Relaxed structures: NaEuTl2

In NaEuTl2, every Tl atom was replaced by Zn or Cd. Each began in the structure of NaEuTl2, and the atoms and the lattice relaxed within its symmetry.

NaEuCd2 (P4/mmm), held on the lattice of NaEuTl2, spin-polarized, relaxed in PBE (VASP):
{"group": "P4/mmm", "cell": {"a": 3.905, "c": 7.763}, "sites": [["Cd", "2h", 0.5, 0.5, 0.2603], ["Eu", "1a", 0, 0, 0], ["Na", "1b", 0, 0, 0.5]]}
